Computed properties of FeCoNi2 (P4mm)

The starting structure is that of Ni (Fm-3m), with 1/4 of the Ni replaced by Co and 1/4 of the Ni replaced by Fe in one ordered arrangement.

Method
PBEsol: plane-wave DFT (VASP), gave the structure
PET-OMat-S: machine-learned potential, relaxed for itself

Computing times, on virtual CPUs of a shared server
Method | k-points | One run
PBEsol (VASP) | 15×15×5 | 3.9 min on 1 CPU
PET-OMat-S | n/a | under 1 s on 1 CPU
One run is the wall time to compute the 4-atom cell from scratch, at fixed geometry with those k-points, plus any analysis of its bands, orbitals and charges, which differs between methods.

The density of states is a broadened average over interpolated bands, and can be 20% or more from the value at the Fermi level itself. The Fermi velocity is from interpolated bands, which at times puts it 10 to 20% too low. Bulk FeCoNi2 was computed with parallel spins. At its relaxed geometry under PBEsol, the lower of two antiparallel starts ends about 50 meV per magnetic atom higher, and no other order was tried.

Structure
{"space_group": "P4mm (No. 99)", "abc_angstrom": [2.452, 2.452, 7.046], "angles": [90, 90, 90], "sites": [["Fe", "1b", 0.5, 0.5, 0.2523], ["Co", "1a", 0, 0, 0.9935], ["Ni", "1b", 0.5, 0.5, 0.7525], ["Ni", "1a", 0, 0, 0.5017]]}

Properties
Property | Method and value
Formation energy (eV/atom) | PBEsol gives −0.007, PET-OMat-S gives −0.016
Spin moment per atom (μB) | PBEsol gives 1.36
Volume per atom (Å³) | PBEsol gives 10.59, PET-OMat-S gives 11.02
Bulk modulus (GPa) | PET-OMat-S gives 176
Density of states at E_F (states/eV per atom) | PBEsol gives 1.01
Highest phonon at Γ (cm⁻¹) | PBEsol gives 287, PET-OMat-S gives 279
Mean Fermi velocity (10⁵ m/s) | PBEsol gives 2.8

It has no band gap in PBEsol, and the states at the Fermi level are mainly Ni d, Co d and Fe d.

Stability
At 0 K, PBEsol finds no imaginary vibration at the zone centre.